Tetragonal CdAgCu2 from first principles

This crystal was built from AuAgCu2 (P4/mmm; itself made from AuCu3 by substitution) by replacing Au by Cd.

PBEsol: plane-wave DFT (VASP), gave the structure
PET-OMAD-S: machine-learned potential, relaxed for itself

Computing times, on virtual CPUs of a shared server
Method | k-points | One run
PBEsol (VASP) | 10×10×11 | 78 s on 1 CPU
PET-OMAD-S | n/a | under 1 s on 1 CPU
One run is the wall time to compute the 4-atom cell from scratch, at fixed geometry with those k-points, plus any analysis of its bands, orbitals and charges, which differs between methods.

A machine-learned potential finds that this structure, once disturbed, distorts and gains at least 12 meV per atom. The density of states is a broadened average over interpolated bands, and can be 20% or more from the value at the Fermi level itself. In a related crystal, the mean Fermi velocity still moved on a denser k-mesh. The Fermi velocity is from interpolated bands, which at times puts it 10 to 20% too low.

Property | PBEsol | PET-OMAD-S
Formation energy (eV/atom) | 0.063 | 0.060
Volume per atom (Å³) | 14.73 | 14.68
Bulk modulus (GPa) | n/a | 117
Density of states at E_F (states/eV per atom) | 0.29 | n/a
Highest phonon at Γ (cm⁻¹) | n/a | 196
Mean Fermi velocity (10⁵ m/s) | 11.2 | n/a

It has no band gap in PBEsol.

At 0 K, local-orbital PBE in the program SIESTA finds no imaginary vibration at the zone centre, though PET-OMAD-S finds it unstable, with imaginary vibration in a supercell of 32 atoms (down to 54i cm⁻¹). In PBEsol it is unstable against its elements.

{"space_group": "P4/mmm (No. 123)", "abc_angstrom": [4.048, 4.048, 3.595], "angles": [90, 90, 90], "sites": [["Cu", "2e", 0, 0.5, 0.5], ["Ag", "1c", 0.5, 0.5, 0], ["Cd", "1a", 0, 0, 0]]}